Relaxed structures: AlGa3O6

In AlGa3O6, a fraction x of the Ga atoms was replaced by Lu. Every composition used one cell of 10 atoms with 3 of these sites, and the atoms and the lattice relaxed.

AlGa3O6 (Cm), relaxed in PBE (CP2K):
{"group": "Cm", "cell": {"a": 12.33, "b": 3.047, "c": 5.854, "beta": 104.01}, "sites": [["Al", "2a", 0.3408, 0, 0.6848], ["Ga", "2a", 0.0883, 0, 0.7935], ["Ga", "2a", 0.1591, 0.5, 0.3163], ["Ga", "2a", 0.4061, 0.5, 0.2015], ["O", "2a", 0.1674, 0, 0.1086], ["O", "2a", 0.1778, 0, 0.5701], ["O", "2a", 0.3283, 0.5, 0.446], ["O", "2a", 0.3377, 0.5, 0.8807], ["O", "2a", 0.4959, 0, 0.2571], ["O", "2a", 0.4986, 0, 0.7413]]}

LuAlGa2O6 (Cm), relaxed in PBEsol (VASP):
{"group": "Cm", "cell": {"a": 11.489, "b": 3.173, "c": 6.847, "beta": 109.25}, "sites": [["Al", "2a", 0.3478, 0, 0.6837], ["Ga", "2a", 0.0944, 0, 0.8148], ["Ga", "2a", 0.144, 0.5, 0.4229], ["Lu", "2a", 0.3545, 0.5, 0.156], ["O", "2a", 0.0134, 0.5, 0.7229], ["O", "2a", 0.1699, 0, 0.5937], ["O", "2a", 0.2136, 0, 0.0622], ["O", "2a", 0.3108, 0.5, 0.4565], ["O", "2a", 0.3599, 0.5, 0.8414], ["O", "2a", 0.4916, 0, 0.2459]]}

LuAlGa2O6 (Cm), relaxed in PBE (CP2K):
{"group": "Cm", "cell": {"a": 11.616, "b": 3.219, "c": 6.944, "beta": 109.38}, "sites": [["Al", "2a", 0.3478, 0, 0.6853], ["Ga", "2a", 0.0931, 0, 0.8155], ["Ga", "2a", 0.1435, 0.5, 0.4241], ["Lu", "2a", 0.3543, 0.5, 0.1556], ["O", "2a", 0.0125, 0.5, 0.7203], ["O", "2a", 0.1712, 0, 0.5956], ["O", "2a", 0.215, 0, 0.0601], ["O", "2a", 0.31, 0.5, 0.4552], ["O", "2a", 0.362, 0.5, 0.8421], ["O", "2a", 0.4905, 0, 0.2462]]}

Lu2AlGaO6 (Cm), unstable to distortion according to a learned potential, relaxed in PBEsol (VASP):
{"group": "Cm", "cell": {"a": 11.261, "b": 3.147, "c": 6.791, "beta": 104.42}, "sites": [["Al", "2a", 0.1616, 0.5, 0.3509], ["Ga", "2a", 0.3388, 0, 0.6476], ["Lu", "2a", 0.1282, 0, 0.8325], ["Lu", "2a", 0.376, 0.5, 0.1695], ["O", "2a", 0.0008, 0.5, 0.7864], ["O", "2a", 0.0032, 0.5, 0.2191], ["O", "2a", 0.1585, 0, 0.5167], ["O", "2a", 0.2155, 0, 0.1628], ["O", "2a", 0.2825, 0.5, 0.8428], ["O", "2a", 0.3349, 0.5, 0.4716]]}

Lu2AlGaO6 (Cm), unstable to distortion according to a learned potential, relaxed in PBE (CP2K):
{"group": "Cm", "cell": {"a": 11.383, "b": 3.195, "c": 6.9, "beta": 105.24}, "sites": [["Al", "2a", 0.1608, 0.5, 0.3511], ["Ga", "2a", 0.3393, 0, 0.6477], ["Lu", "2a", 0.1292, 0, 0.8296], ["Lu", "2a", 0.3754, 0.5, 0.1723], ["O", "2a", 0.0021, 0.5, 0.2217], ["O", "2a", 0.0029, 0.5, 0.785], ["O", "2a", 0.1588, 0, 0.5154], ["O", "2a", 0.215, 0, 0.1602], ["O", "2a", 0.2832, 0.5, 0.8456], ["O", "2a", 0.3333, 0.5, 0.4714]]}

Lu3AlO6 (Cm), relaxed in PBE (CP2K):
{"group": "Cm", "cell": {"a": 11.938, "b": 3.332, "c": 7.377, "beta": 107.37}, "sites": [["Al", "2a", 0.1391, 0.5, 0.3992], ["Lu", "2a", 0.1421, 0, 0.8339], ["Lu", "2a", 0.3481, 0, 0.656], ["Lu", "2a", 0.3628, 0.5, 0.1741], ["O", "2a", 0.0288, 0.5, 0.7787], ["O", "2a", 0.1446, 0, 0.5197], ["O", "2a", 0.239, 0, 0.12], ["O", "2a", 0.2951, 0.5, 0.833], ["O", "2a", 0.3037, 0.5, 0.4472], ["O", "2a", 0.4967, 0, 0.2383]]}
